Crystal record: In2B2N3P (P-6m2)

This crystal was modelled from Al2B2N3P (P-6m2; itself made from BN by substitution) by replacing Al by In.

Structure relaxed by rev-vdW-DF2 in the program VASP.

Computing times, on virtual CPUs of a shared server
Method | k-points | One run
rev-vdW-DF2 (VASP) | 12×12×3 | 3.5 min on 1 CPU
r2SCAN+rVV10 (VASP) | 12×12×3 | 4.4 min on 2 CPUs
One run is the wall time to compute the 8-atom cell from scratch, at fixed geometry with those k-points, plus any analysis of its bands, orbitals and charges, which differs between methods.

A machine-learned potential finds that this structure, once disturbed, distorts and gains at least 1820 meV per atom. The density of states is a broadened average over interpolated bands, and can be 20% or more from the value at the Fermi level itself. The orbitals' densities at the program's own Fermi level add up to more than the rev-vdW-DF2 density of states. Two such values in three are over 10% too low, and some by half. The formation energy's elemental references include orthorhombic P.

Property | rev-vdW-DF2
Formation energy (eV/atom) | 1.815
Volume per atom (Å³) | 16.19
Density of states at E_F (states/eV per atom) | 0.37

It has no band gap in rev-vdW-DF2, and the states at the Fermi level are mainly N p.

In rev-vdW-DF2 it is unstable against its elements.

data_In2B2N3P
_symmetry_space_group_name_H-M 'P-6m2'
_symmetry_Int_Tables_number 187
_cell_length_a 3.671
_cell_length_b 3.671
_cell_length_c 11.1
_cell_angle_alpha 90
_cell_angle_beta 90
_cell_angle_gamma 120
loop_
_atom_site_label
_atom_site_fract_x
_atom_site_fract_y
_atom_site_fract_z
B1 0.6667 0.3333 0.2722
N1 0 0 0.2811
N2 0.3333 0.6667 0.5
In1 0 0 0
In2 0 0 0.5
P1 0.3333 0.6667 0